Relaxed structures: BaWO4

Films of BaWO4 with (110) faces were cut to different thicknesses. Each has the bulk's composition, and bare surfaces. Indices refer to the conventional cell of the ordered crystal (I41/amd). The in-plane lattice was held at the bulk's, and all atoms relaxed.

BaWO4 (I41/amd), relaxed in PBE (SIESTA):
{"group": "I4_1/amd", "origin": 2, "cell": {"a": 8.1, "c": 7.239}, "sites": [["Ba", "4a", 0, 0.25, 0.875], ["O", "16h", 0, 0.0746, 0.2219], ["W", "4b", 0, 0.25, 0.375]]}

The (110) surface of BaWO4 (I41/amd), 5.7 Å film, relaxed in r2SCAN (VASP):
12
Lattice="6.7221 0.0214 0 -2.8942 6.0672 0 0 0 17.8257" pbc="T T F"
O 3.251 1.471 6.523
O 0.577 4.617 6.523
W 3.361 0.011 7.522
Ba -1.447 3.034 7.53
O 4.867 0.331 8.486
O -1.039 5.757 8.486
O 0.408 2.724 9.34
O 3.42 3.365 9.34
Ba 0 0 10.296
W 1.914 3.044 10.304
O 2.024 1.584 11.303
O 1.804 4.505 11.303

The (110) surface of BaWO4 (I41/amd), 5.7 Å film, relaxed in PBEsol (VASP):
12
Lattice="6.68 0 0 -2.8952 6.0199 0 0 0 17.8257" pbc="T T F"
O 3.234 1.464 6.527
O 0.55 4.556 6.527
W 3.34 0 7.526
Ba -1.448 3.01 7.552
O 4.847 0.326 8.488
O -1.063 5.694 8.488
O 0.385 2.684 9.338
O 3.4 3.336 9.338
Ba 0 0 10.274
W 1.892 3.01 10.3
O 1.998 1.546 11.298
O 1.787 4.474 11.298

The (110) surface of BaWO4 (I41/amd), 5.7 Å film, relaxed in PBE (SIESTA):
12
Lattice="6.7756 0.015 0 -2.9231 6.1126 0 0 0 17.8257" pbc="T T F"
O 3.254 1.477 6.51
O 0.599 4.65 6.51
W 3.388 0.008 7.514
Ba -1.462 3.056 7.543
O 4.904 0.356 8.477
O -1.052 5.772 8.477
O 0.409 2.715 9.348
O 3.443 3.412 9.348
Ba 0 0 10.283
W 1.926 3.064 10.312
O 2.06 1.594 11.316
O 1.792 4.534 11.316

The (110) surface of BaWO4 (I41/amd), 8.5 Å film, relaxed in r2SCAN (VASP):
18
Lattice="6.7221 0.0214 0 -2.8942 6.0672 0 0 0 20.6533" pbc="T T F"
O 3.26 1.488 6.494
O 0.568 4.6 6.494
W 3.361 0.011 7.477
Ba -1.447 3.034 7.537
O 4.847 0.333 8.46
O -1.02 5.756 8.46
O 0.477 2.659 9.33
O 3.351 3.43 9.33
Ba 0 0 10.327
W 1.914 3.044 10.327
O 2.189 1.582 11.323
O 1.638 4.507 11.323
O 5.629 1.576 12.194
O -1.801 4.513 12.194
Ba 3.361 0.011 13.116
W -1.447 3.034 13.177
O 3.9 2.506 14.159
O -0.072 3.583 14.159

The (110) surface of BaWO4 (I41/amd), 8.5 Å film, relaxed in PBEsol (VASP):
18
Lattice="6.68 0 0 -2.8952 6.0199 0 0 0 20.6533" pbc="T T F"
O 3.249 1.481 6.505
O 0.536 4.539 6.505
W 3.34 0 7.488
Ba -1.448 3.01 7.562
O 4.828 0.322 8.47
O -1.043 5.698 8.47
O 0.454 2.621 9.33
O 3.33 3.399 9.33
Ba 0 0 10.327
W 1.892 3.01 10.327
O 2.165 1.546 11.324
O 1.619 4.474 11.324
O 5.587 1.529 12.183
O -1.803 4.49 12.183
Ba 3.34 0 13.092
W -1.448 3.01 13.166
O 3.858 2.45 14.148
O -0.073 3.57 14.148

The (110) surface of BaWO4 (I41/amd), 8.5 Å film, relaxed in PBE (SIESTA):
18
Lattice="6.7756 0.015 0 -2.9231 6.1126 0 0 0 20.6533" pbc="T T F"
O 3.27 1.494 6.473
O 0.582 4.634 6.473
W 3.388 0.008 7.462
Ba -1.462 3.056 7.535
O 4.886 0.349 8.446
O -1.034 5.778 8.446
O 0.48 2.671 9.325
O 3.373 3.457 9.325
Ba 0 0 10.327
W 1.926 3.064 10.327
O 2.199 1.59 11.328
O 1.653 4.538 11.328
O 5.655 1.573 12.207
O -1.803 4.555 12.207
Ba 3.388 0.008 13.118
W -1.462 3.056 13.191
O 3.924 2.533 14.181
O -0.071 3.595 14.181

The (110) surface of BaWO4 (I41/amd), 11.3 Å film, relaxed in r2SCAN (VASP):
24
Lattice="6.7221 0.0214 0 -2.8942 6.0672 0 0 0 23.4809" pbc="T T F"
O 3.26 1.486 6.497
O 0.567 4.603 6.497
W 3.361 0.011 7.482
Ba -1.447 3.034 7.52
O 4.85 0.328 8.464
O -1.022 5.76 8.464
O 0.463 2.658 9.304
O 3.365 3.43 9.304
Ba 0 0 10.329
W 1.914 3.044 10.287
O 2.167 1.594 11.3
O 1.661 4.495 11.3
O 5.528 1.605 12.181
O -1.7 4.484 12.181
Ba 3.361 0.011 13.152
W -1.447 3.034 13.193
O 3.824 2.669 14.177
O 0.004 3.419 14.177
O 1.489 0.317 15.017
O 2.339 5.771 15.017
W 0 0 15.999
Ba 1.914 3.044 15.961
O -0.101 1.475 16.984
O 3.928 4.614 16.984

The (110) surface of BaWO4 (I41/amd), 11.3 Å film, relaxed in PBEsol (VASP):
24
Lattice="6.68 0 0 -2.8952 6.0199 0 0 0 23.4809" pbc="T T F"
O 3.249 1.478 6.513
O 0.536 4.542 6.513
W 3.34 0 7.499
Ba -1.448 3.01 7.553
O 4.831 0.318 8.48
O -1.046 5.702 8.48
O 0.441 2.619 9.315
O 3.344 3.401 9.315
Ba 0 0 10.33
W 1.892 3.01 10.298
O 2.145 1.558 11.31
O 1.639 4.462 11.31
O 5.485 1.558 12.171
O -1.701 4.462 12.171
Ba 3.34 0 13.15
W -1.448 3.01 13.183
O 3.781 2.619 14.166
O 0.004 3.401 14.166
O 1.491 0.318 15.001
O 2.294 5.702 15.001
Ba 1.892 3.01 15.928
W 0 0 15.982
O -0.091 1.478 16.967
O 3.876 4.542 16.967

The (110) surface of BaWO4 (I41/amd), 11.3 Å film, relaxed in PBE (SIESTA):
24
Lattice="6.7756 0.015 0 -2.9231 6.1126 0 0 0 23.4809" pbc="T T F"
O 3.27 1.491 6.463
O 0.583 4.637 6.463
W 3.388 0.008 7.456
Ba -1.462 3.056 7.511
O 4.889 0.347 8.438
O -1.036 5.781 8.438
O 0.467 2.668 9.296
O 3.385 3.46 9.296
Ba 0 0 10.313
W 1.926 3.064 10.285
O 2.182 1.602 11.301
O 1.67 4.525 11.301
O 5.57 1.61 12.18
O -1.717 4.518 12.18
Ba 3.388 0.008 13.168
W -1.462 3.056 13.196
O 3.855 2.675 14.185
O -0.003 3.452 14.185
O 1.501 0.339 15.043
O 2.352 5.788 15.043
W 0 0 16.025
Ba 1.926 3.064 15.97
O -0.118 1.484 17.018
O 3.97 4.644 17.018
